Computed properties of Ag3Cu2NiSn2 (Amm2)

The starting structure is that of Cu3Sn (P6_3/mmc), with 1/2 of the Cu replaced by Ag and 1/6 of the Cu replaced by Ni in one ordered arrangement.

How was it computed?
Structure relaxed by PBEsol in the program GPAW. Relaxed separately: the machine-learned potential PET-OMat-S.

Computing times, on virtual CPUs of a shared server
Method | k-points | One run
PBEsol (GPAW) | 8×8×8 | 4 min on 8 CPUs
r2SCAN (VASP) | 8×8×8 | not given
PET-OMat-S | n/a | under 1 s on 1 CPU
One run is the wall time to compute the 8-atom cell from scratch, at fixed geometry with those k-points, plus any analysis of its bands, orbitals and charges, which differs between methods.

The density of states is a broadened average over interpolated bands, and can be 20% or more from the value at the Fermi level itself. The properties listed below are for a state with no moment on Ni. The k-mesh alone can make changes of about 3% in the density of states, so its trend here is hardly resolved.

Where are the atoms?
The crystal is orthorhombic (Amm2). Its primitive cell in fractional coordinates:
a, b, c = 4.447, 5.788, 5.788 Å; α, β, γ = 58.47°, 90°, 90°
Ni 0 0.834 0.834
Cu 0.5 0.6876 0.1485
Cu 0.5 0.1485 0.6876
Ag 0 0.8252 0.32
Ag 0 0.32 0.8252
Ag 0.5 0.1638 0.1638
Sn 0.5 0.6854 0.6854
Sn 0 0.3356 0.3356

What does the calculation predict?
Method | Formation energy (eV/atom) | Volume per atom (Å³) | Bulk modulus (GPa) | Density of states at E_F (states/eV per atom)
PBEsol | 0.023 | 15.87 | n/a | 0.41
PET-OMat-S | 0.049 | 16.75 | 89 | n/a

It has no band gap in PBEsol.

What is known of its stability?
At 0 K, PET-OMat-S finds no imaginary vibration in a supercell of 64 atoms. In PBEsol it is unstable against its elements.